Crystal record: Gd3Ni6Pb2 (Im-3m)

The starting structure is that of Sm3Ni6Al2 (Im-3m), with Sm replaced by Gd, and Al replaced by Pb.

VASP relaxed the atoms and the lattice in PBE+U, with PBE PAW potentials (Ni_pv, Gd, Pb_d), a 520 eV cutoff, Gaussian smearing of 0.1 eV, U = 6 eV on Gd f and 4×4×4 k-points along the computed cell's own vectors. The spins are collinear and spin–orbit coupling is left out, so no moment has an orbital part. An atom's moment is the part within a sphere round it, so the atoms' moments needn't add up to the cell's. In a test, a search of spin orders like the one below ended with antiparallel spins for three in four known antiferromagnets, and with parallel ones for seven in eight ferromagnets.

Computing times, on virtual CPUs of a shared Intel Xeon server
Method | k-points | Work | Runs | Total CPU time
PBE+U (VASP) | 4×4×4 | 1 cell of 22 atoms, relaxed | 5 | 30 h
A total includes any relaxation, mostly from another method's geometry, and further runs for band edges, spin states, other properties or references, whose cells and meshes can differ.

The PBE+U formation energy is against the pure elements, each relaxed by the same method, and has no fitted corrections. In a test on known compounds, such values lay typically 0.05 eV per atom from measured enthalpies, and over 0.18 in one case of ten. It doesn't show whether the crystal is stable against other compounds.

The crystal is cubic (Im-3m). Its 22-atom cell in JSON:
{"lattice_angstrom": [[-4.6448, 4.6448, 4.6448], [4.6448, -4.6448, 4.6448], [4.6448, 4.6448, -4.6448]], "species": ["Ni", "Ni", "Ni", "Ni", "Ni", "Ni", "Ni", "Ni", "Ni", "Ni", "Ni", "Ni", "Gd", "Gd", "Gd", "Gd", "Gd", "Gd", "Pb", "Pb", "Pb", "Pb"], "fractional": [[0.6506, 0.3013, 0.6506], [0.6506, 0.3494, 0.0], [0.3494, 0.6506, 0.0], [0.3013, 0.6506, 0.6506], [0.6506, 0.6506, 0.3013], [0.3494, 0.6987, 0.3494], [0.3494, 0.3494, 0.6987], [0.6987, 0.3494, 0.3494], [0.0, 0.6506, 0.3494], [0.6506, 0.0, 0.3494], [0.3494, 0.0, 0.6506], [0.0, 0.3494, 0.6506], [0.2905, 0.0, 0.2905], [0.0, 0.2905, 0.2905], [0.0, 0.7095, 0.7095], [0.7095, 0.0, 0.7095], [0.2905, 0.2905, 0.0], [0.7095, 0.7095, 0.0], [0.5, 0.0, 0.0], [0.0, 0.5, 0.0], [0.5, 0.5, 0.5], [0.0, 0.0, 0.5]]}

Spin moments in μB, in the same order of atoms:
PBE+U: −0.01 −0.01 −0.01 −0.01 −0.01 −0.01 −0.01 −0.01 −0.01 −0.01 −0.01 −0.01 6.95 6.95 6.95 6.95 6.95 6.95 0.01 0.01 0.01 0.01

Property | Method and value
Net spin moment of the 22-atom cell | PBE+U gives 44.18 μB
Formation energy | PBE+U gives −0.248 eV/atom
Volume | PBE+U gives 18.22 Å³ per atom

In PBE+U the state given has parallel spins, and no gap or one of under 0.1 eV. Its spins started with sizes of 1.5 μB on Ni and 7 μB on Gd. The crystal was first relaxed from a start with the spin of Gd opposed to those of the 3d metals, and two other patterns of signs were then tried at that geometry. The first state is the one given. The nearest other had antiparallel spins that cancel, and lay within 1 meV per atom of Gd of it, above or below. So small a difference leaves the true order open. The relaxation kept the symmetry of the atoms and their starting spins. Any distortions of under 0.02 Å were then averaged out.